TaW2MoAs4 (Pmm2)

TaW2MoAs4 was modelled from TaW2MoP4 (Pmm2; itself made from MoP by substitution) by replacing P by As.

How was it computed?
We optimised the atoms and lattice with plane-wave r2SCAN in our DFT code, keeping the symmetry. For comparison we relaxed it with PBEsol (our DFT code).

Computing times, on virtual CPUs of a shared AMD EPYC server
Method | k-points | One run
r2SCAN (our DFT code) | 11×6×6 | 2.5 min on 1 CPU
PBEsol (our DFT code) | 11×6×6 | 86 s on 1 CPU
SCAN (VASP) | 11×6×6 | not given
HSE06 (our DFT code) | 9×5×5 | 1.7 min on 4 CPUs
HISS (our DFT code) | 9×5×5 | 2 min on 4 CPUs
One run is the wall time to compute the 8-atom cell from scratch, at fixed geometry with those k-points, plus any analysis of its bands, orbitals and charges, which differs between methods.

The resistivity is only the part that phonons cause in a perfect, ordered crystal, by the Boltzmann equation with harmonic phonons and no thermal expansion. In tests, half of 74 compounds measured 1.1 to 2 times r2SCAN's value, or 1.2 to 2.1 times PBEsol's, in part from their defects. A quarter measured more, carbides often several times as much, and a few about a third less than was computed. Spin-orbit coupling is left out, and can matter with Ta or W: in tests with Ta, W, Re, Ir and Pt, leaving it out put the resistivity 4 to 36% low. The mean over directions is the inverse of the mean conductivity, and is near a polycrystal's value.

Where are the atoms?
data_TaW2MoAs4
_symmetry_space_group_name_H-M 'Pmm2'
_symmetry_Int_Tables_number 25
_cell_length_a 3.355
_cell_length_b 6.733
_cell_length_c 5.826
_cell_angle_alpha 90
_cell_angle_beta 90
_cell_angle_gamma 90
loop_
_atom_site_label
_atom_site_fract_x
_atom_site_fract_y
_atom_site_fract_z
As1 0.5 0.2486 0.1648
As2 0 0.2461 0.6688
Mo1 0.5 0 0.4977
Ta1 0.5 0.5 0.5005
W1 0 0 0.0022
W2 0 0.5 0.9992

What is known of its stability?
At 0 K, r2SCAN finds no imaginary vibration in a supercell of 128 atoms.

What does the calculation predict?
Formation energy (eV/atom): r2SCAN gives −0.164, PBEsol gives −0.184
Volume per atom (Å³): r2SCAN gives 16.45, PBEsol gives 16.15
Resistivity from phonons at 300 K (mean over directions), in μΩ cm: r2SCAN gives 25.3, PBEsol gives 22.9
Bulk modulus (GPa): PBEsol gives 206

It has no band gap in r2SCAN, and the states at the Fermi level are mainly W d, Mo d and Ta d. It has none in HSE06 or HISS either. VdW-DF2 in the program VASP disagrees on the formation energy, giving 0.155 eV/atom.